Crystal record: Zn4Hf3ZrO12 (R3)

Zn4Hf3ZrO12 was modelled from ZnZrO3 (R3c; itself made from Al2O3 by substitution) by replacing 75% of the Zr by Hf in an ordered pattern.

PBEsol: plane-wave DFT (VASP), gave the structure
SevenNet-l3i5: machine-learned potential, relaxed for itself

Computing times, on virtual CPUs of a shared server
Method | k-points | One run
PBEsol (VASP) | 5×5×5 | 5.2 min on 2 CPUs
SevenNet-l3i5 | n/a | 1.9 s on 1 CPU
One run is the wall time to compute the 20-atom cell from scratch, at fixed geometry with those k-points, plus any analysis of its bands, orbitals and charges, which differs between methods.

Property | PBEsol | SevenNet-l3i5
Band gap (eV) | 3.57 | n/a
Formation energy (eV/atom) | −2.707 | −2.603
Volume per atom (Å³) | 11.47 | 11.96
Bulk modulus (GPa) | n/a | 145
Harmonic-mean electron mass (m_e) | 0.408 | n/a
Harmonic-mean hole mass (m_e) | 2.73 | n/a

In PBEsol the gap is direct in this ordered cell; the valence edge is mainly O p; the conduction edge is mainly Zn s and O s.

At 0 K, SevenNet-l3i5 finds no imaginary vibration in a supercell of 80 atoms.

{"space_group": "R3 (No. 146, hexagonal axes)", "abc_angstrom": [5.272, 5.272, 28.592], "angles": [90, 90, 120], "sites": [["O", "9b", 0.023, 0.3676, 0.2944], ["O", "9b", 0.0146, 0.3135, 0.1273], ["O", "9b", 0.352, 0.3191, 0.2104], ["O", "9b", 0.02, 0.6521, 0.0443], ["Zn", "3a", 0, 0, 0.0671], ["Zn", "3a", 0, 0, 0.5662], ["Zn", "3a", 0, 0, 0.3175], ["Zn", "3a", 0, 0, 0.8169], ["Hf", "3a", 0, 0, 0.1754], ["Hf", "3a", 0, 0, 0.6759], ["Hf", "3a", 0, 0, 0.4257], ["Zr", "3a", 0, 0, 0.9262]]}

Hf has 6 O at 2.04 to 2.12 Å; Zr has 6 O at 2.05 to 2.15 Å; Zn has 6 O at 1.99 to 2.38 Å.